Relaxed structures: In3Ga3As4Sb2

In In3Ga3As4Sb2, every As atom was replaced by N or P. Each began in the structure of In3Ga3As4Sb2, and the atoms and the lattice relaxed within its symmetry.

In3Ga3As4Sb2 (Cm), relaxed in PBEsol (VASP):
{"group": "Cm", "cell": {"a": 15.797, "b": 4.256, "c": 10.147, "beta": 105.93}, "sites": [["As", "2a", 0.0215, 0, 0.6512], ["As", "2a", 0.1708, 0.5, 0.975], ["As", "2a", 0.2297, 0.5, 0.6138], ["As", "2a", 0.4064, 0, 0.9299], ["Ga", "2a", 0.0527, 0.5, 0.0947], ["Ga", "2a", 0.1083, 0.5, 0.724], ["Ga", "2a", 0.4529, 0.5, 0.4008], ["In", "2a", 0.2201, 0, 0.4604], ["In", "2a", 0.2741, 0, 0.046], ["In", "2a", 0.3922, 0.5, 0.7741], ["Sb", "2a", 0.0649, 0, 0.2503], ["Sb", "2a", 0.3543, 0, 0.3317]]}

In3Ga3As4Sb2 (Cm), relaxed in vdW-DF (SIESTA):
{"group": "Cm", "cell": {"a": 16.433, "b": 4.418, "c": 10.537, "beta": 105.97}, "sites": [["As", "2a", 0.0208, 0, 0.6509], ["As", "2a", 0.1709, 0.5, 0.975], ["As", "2a", 0.2305, 0.5, 0.6132], ["As", "2a", 0.4064, 0, 0.9301], ["Ga", "2a", 0.0527, 0.5, 0.0955], ["Ga", "2a", 0.1089, 0.5, 0.7234], ["Ga", "2a", 0.4521, 0.5, 0.3997], ["In", "2a", 0.2204, 0, 0.4602], ["In", "2a", 0.2741, 0, 0.046], ["In", "2a", 0.3924, 0.5, 0.7751], ["Sb", "2a", 0.0653, 0, 0.2517], ["Sb", "2a", 0.3537, 0, 0.3313]]}

In3Ga3N4Sb2 (Cm), unstable to distortion according to a learned potential, relaxed in vdW-DF (SIESTA):
{"group": "Cm", "cell": {"a": 13.125, "b": 3.599, "c": 10.883, "beta": 109.34}, "sites": [["Ga", "2a", 0.0246, 0, 0.5062], ["Ga", "2a", 0.3824, 0, 0.2567], ["Ga", "2a", 0.4316, 0, 0.9819], ["In", "2a", 0.1088, 0, 0.2294], ["In", "2a", 0.1993, 0.5, 0.9862], ["In", "2a", 0.3087, 0.5, 0.4924], ["N", "2a", 0.0832, 0.5, 0.1043], ["N", "2a", 0.2788, 0, 0.3579], ["N", "2a", 0.3133, 0, 0.0586], ["N", "2a", 0.4711, 0.5, 0.3088], ["Sb", "2a", 0.1758, 0.5, 0.6628], ["Sb", "2a", 0.4744, 0.5, 0.8027]]}

In3Ga3P4Sb2 (Cm), relaxed in vdW-DF (SIESTA):
{"group": "Cm", "cell": {"a": 15.947, "b": 4.306, "c": 10.272, "beta": 106.0}, "sites": [["Ga", "2a", 0.0525, 0.5, 0.0869], ["Ga", "2a", 0.1093, 0.5, 0.7245], ["Ga", "2a", 0.4542, 0.5, 0.4082], ["In", "2a", 0.2196, 0, 0.4677], ["In", "2a", 0.2734, 0, 0.0399], ["In", "2a", 0.3921, 0.5, 0.7744], ["P", "2a", 0.0223, 0, 0.6547], ["P", "2a", 0.1709, 0.5, 0.971], ["P", "2a", 0.2297, 0.5, 0.6168], ["P", "2a", 0.4064, 0, 0.9261], ["Sb", "2a", 0.0647, 0, 0.2492], ["Sb", "2a", 0.3529, 0, 0.3327]]}

In3Ga3P4Sb2 (Cm), held on the lattice of In3Ga3As4Sb2, relaxed in PBEsol (VASP):
{"group": "Cm", "cell": {"a": 15.797, "b": 4.256, "c": 10.148, "beta": 105.93}, "sites": [["Ga", "2a", 0.0519, 0.5, 0.0862], ["Ga", "2a", 0.1095, 0.5, 0.7243], ["Ga", "2a", 0.4548, 0.5, 0.4091], ["In", "2a", 0.2196, 0, 0.4679], ["In", "2a", 0.2728, 0, 0.0397], ["In", "2a", 0.3919, 0.5, 0.7745], ["P", "2a", 0.0224, 0, 0.6544], ["P", "2a", 0.1703, 0.5, 0.9705], ["P", "2a", 0.2297, 0.5, 0.6168], ["P", "2a", 0.4065, 0, 0.9264], ["Sb", "2a", 0.0647, 0, 0.249], ["Sb", "2a", 0.3538, 0, 0.3333]]}

In3Ga3P4Sb2 (Cm), held on the lattice of In3Ga3As4Sb2, relaxed in vdW-DF (SIESTA):
{"group": "Cm", "cell": {"a": 16.432, "b": 4.418, "c": 10.537, "beta": 105.98}, "sites": [["Ga", "2a", 0.0518, 0.5, 0.0869], ["Ga", "2a", 0.11, 0.5, 0.7239], ["Ga", "2a", 0.454, 0.5, 0.4084], ["In", "2a", 0.2198, 0, 0.4677], ["In", "2a", 0.2727, 0, 0.0396], ["In", "2a", 0.3922, 0.5, 0.7754], ["P", "2a", 0.022, 0, 0.6541], ["P", "2a", 0.1702, 0.5, 0.9699], ["P", "2a", 0.2304, 0.5, 0.6165], ["P", "2a", 0.4066, 0, 0.9262], ["Sb", "2a", 0.065, 0, 0.2501], ["Sb", "2a", 0.3532, 0, 0.3333]]}
